Relaxed structures: Mg2GeSiO6

Biaxial strain was applied to Mg2GeSiO6 in the (0001) plane. Positive strain is tensile. The atoms and the rest of the lattice relaxed, so that the only stress is the imposed one.

Mg2GeSiO6 (R3), -0.5% biaxial strain in the (0001) plane, relaxed in PBEsol (GPAW):
{"group": "R3", "cell": {"a": 4.848, "c": 13.707}, "sites": [["Ge", "3a", 0, 0, 0.1549], ["Mg", "3a", 0, 0, 0.3578], ["Mg", "3a", 0, 0, 0.6394], ["O", "9b", 0.0175, 0.714, 0.7583], ["O", "9b", 0.0429, 0.3345, 0.9099], ["Si", "3a", 0, 0, 0.8434]]}

Mg2GeSiO6 (R3), +0.5% biaxial strain in the (0001) plane, relaxed in PBEsol (GPAW):
{"group": "R3", "cell": {"a": 4.897, "c": 13.634}, "sites": [["Ge", "3a", 0, 0, 0.1546], ["Mg", "3a", 0, 0, 0.3588], ["Mg", "3a", 0, 0, 0.6385], ["O", "9b", 0.0185, 0.7152, 0.7582], ["O", "9b", 0.0438, 0.3346, 0.91], ["Si", "3a", 0, 0, 0.8436]]}

Mg2GeSiO6 (R3), +1% biaxial strain in the (0001) plane, relaxed in PBEsol (GPAW):
{"group": "R3", "cell": {"a": 4.921, "c": 13.599}, "sites": [["Ge", "3a", 0, 0, 0.8455], ["Mg", "3a", 0, 0, 0.3619], ["Mg", "3a", 0, 0, 0.6408], ["O", "9b", 0.0014, 0.3776, 0.4233], ["O", "9b", 0.0491, 0.6855, 0.9085], ["Si", "3a", 0, 0, 0.1563]]}

Mg2GeSiO6 (R3), +1% biaxial strain in the (0001) plane, other dimensions held, relaxed in PBEsol (GPAW):
{"group": "R3", "cell": {"a": 4.921, "c": 13.677}, "sites": [["Ge", "3a", 0, 0, 0.8453], ["Mg", "3a", 0, 0, 0.3618], ["Mg", "3a", 0, 0, 0.6407], ["O", "9b", 0.0013, 0.3775, 0.4236], ["O", "9b", 0.0491, 0.6858, 0.9083], ["Si", "3a", 0, 0, 0.1565]]}
